Relaxed structures: Co3CuAl4

One point defect at a time was put into Co3CuAl4: Cu-on-Al antisite (8-fold site); Al vacancy (13-fold site); Co vacancy (site 2 of 2). The perfect cell has 32 atoms. Its lattice was held, and the atoms relaxed.

A neutral Cu-on-Al antisite (8-fold site) in Co3CuAl4 (P4/mmm), 32-atom cell, relaxed in r2SCAN:
{"group": "I4mm", "cell": {"a": 5.645, "c": 23.402}, "sites": [["Al", "2a", 0, 0, 0.0681], ["Al", "2a", 0, 0, 0.1908], ["Al", "2a", 0, 0, 0.43], ["Al", "2a", 0, 0, 0.5685], ["Al", "2a", 0, 0, 0.6901], ["Al", "2a", 0, 0, 0.8106], ["Al", "2a", 0, 0, 0.9311], ["Al", "4b", 0, 0.5, 0.0681], ["Al", "4b", 0, 0.5, 0.1897], ["Al", "4b", 0, 0.5, 0.3107], ["Al", "4b", 0, 0.5, 0.4315], ["Co", "8c", 0.249, 0.249, 0.872], ["Co", "8c", 0.2493, 0.2493, 0.7499], ["Co", "8c", 0.2496, 0.2496, 0.1284], ["Cu", "2a", 0, 0, 0.3108], ["Cu", "8c", 0.249, 0.249, 0.4997]]}

A neutral Cu-on-Al antisite (8-fold site) in Co3CuAl4 (P4/mmm), 32-atom cell, relaxed in PBEsol:
{"group": "I4mm", "cell": {"a": 5.642, "c": 23.397}, "sites": [["Al", "2a", 0, 0, 0.0682], ["Al", "2a", 0, 0, 0.1908], ["Al", "2a", 0, 0, 0.4299], ["Al", "2a", 0, 0, 0.5685], ["Al", "2a", 0, 0, 0.6901], ["Al", "2a", 0, 0, 0.8107], ["Al", "2a", 0, 0, 0.931], ["Al", "4b", 0, 0.5, 0.0682], ["Al", "4b", 0, 0.5, 0.1897], ["Al", "4b", 0, 0.5, 0.3107], ["Al", "4b", 0, 0.5, 0.4314], ["Co", "8c", 0.2496, 0.2496, 0.872], ["Co", "8c", 0.2497, 0.2497, 0.1283], ["Co", "8c", 0.2498, 0.2498, 0.75], ["Cu", "2a", 0, 0, 0.3108], ["Cu", "8c", 0.2491, 0.2491, 0.4997]]}

A neutral Al vacancy (13-fold site) in Co3CuAl4 (P4/mmm), 32-atom cell, relaxed in r2SCAN:
{"group": "I4mm", "cell": {"a": 5.645, "c": 23.402}, "sites": [["Al", "2a", 0, 0, 0.0646], ["Al", "2a", 0, 0, 0.1906], ["Al", "2a", 0, 0, 0.3143], ["Al", "2a", 0, 0, 0.5692], ["Al", "2a", 0, 0, 0.69], ["Al", "2a", 0, 0, 0.8135], ["Al", "2a", 0, 0, 0.9333], ["Al", "4b", 0, 0.5, 0.0666], ["Al", "4b", 0, 0.5, 0.1901], ["Al", "4b", 0, 0.5, 0.3125], ["Al", "4b", 0, 0.5, 0.4307], ["Co", "8c", 0.2479, 0.2479, 0.1285], ["Co", "8c", 0.2498, 0.2498, 0.873], ["Co", "8c", 0.25, 0.25, 0.7513], ["Cu", "8c", 0.2343, 0.2343, 0.4954]]}

A neutral Al vacancy (13-fold site) in Co3CuAl4 (P4/mmm), 32-atom cell, relaxed in PBEsol:
{"group": "I4mm", "cell": {"a": 5.642, "c": 23.397}, "sites": [["Al", "2a", 0, 0, 0.0642], ["Al", "2a", 0, 0, 0.1906], ["Al", "2a", 0, 0, 0.3141], ["Al", "2a", 0, 0, 0.5694], ["Al", "2a", 0, 0, 0.6898], ["Al", "2a", 0, 0, 0.8137], ["Al", "2a", 0, 0, 0.9334], ["Al", "4b", 0, 0.5, 0.0666], ["Al", "4b", 0, 0.5, 0.19], ["Al", "4b", 0, 0.5, 0.3125], ["Al", "4b", 0, 0.5, 0.4309], ["Co", "8c", 0.2475, 0.2475, 0.1283], ["Co", "8c", 0.2494, 0.2494, 0.3734], ["Co", "8c", 0.2498, 0.2498, 0.7513], ["Cu", "8c", 0.2329, 0.2329, 0.4952]]}

A neutral Co vacancy (site 2 of 2) in Co3CuAl4 (P4/mmm), 32-atom cell, relaxed in r2SCAN:
{"group": "I4mm", "cell": {"a": 5.645, "c": 23.402}, "sites": [["Al", "8c", 0.2448, 0.2448, 0.0621], ["Al", "8c", 0.2451, 0.2451, 0.1803], ["Al", "8c", 0.2471, 0.2471, 0.818], ["Al", "8c", 0.2491, 0.2491, 0.4398], ["Co", "2a", 0, 0, 0.3769], ["Co", "2a", 0, 0, 0.5009], ["Co", "2a", 0, 0, 0.6216], ["Co", "2a", 0, 0, 0.8787], ["Co", "2a", 0, 0, 0.9984], ["Co", "4b", 0, 0.5, 0.0016], ["Co", "4b", 0, 0.5, 0.1221], ["Co", "4b", 0, 0.5, 0.379], ["Cu", "2a", 0, 0, 0.2521], ["Cu", "2a", 0, 0, 0.7477], ["Cu", "4b", 0, 0.5, 0.2478]]}

A neutral Co vacancy (site 2 of 2) in Co3CuAl4 (P4/mmm), 32-atom cell, relaxed in PBEsol:
{"group": "I4mm", "cell": {"a": 5.642, "c": 23.397}, "sites": [["Al", "8c", 0.2449, 0.2449, 0.1802], ["Al", "8c", 0.2451, 0.2451, 0.0621], ["Al", "8c", 0.247, 0.247, 0.8181], ["Al", "8c", 0.2488, 0.2488, 0.4398], ["Co", "2a", 0, 0, 0.3766], ["Co", "2a", 0, 0, 0.5009], ["Co", "2a", 0, 0, 0.6219], ["Co", "2a", 0, 0, 0.8788], ["Co", "2a", 0, 0, 0.9985], ["Co", "4b", 0, 0.5, 0.0017], ["Co", "4b", 0, 0.5, 0.1222], ["Co", "4b", 0, 0.5, 0.3788], ["Cu", "2a", 0, 0, 0.2521], ["Cu", "2a", 0, 0, 0.7476], ["Cu", "4b", 0, 0.5, 0.2479]]}
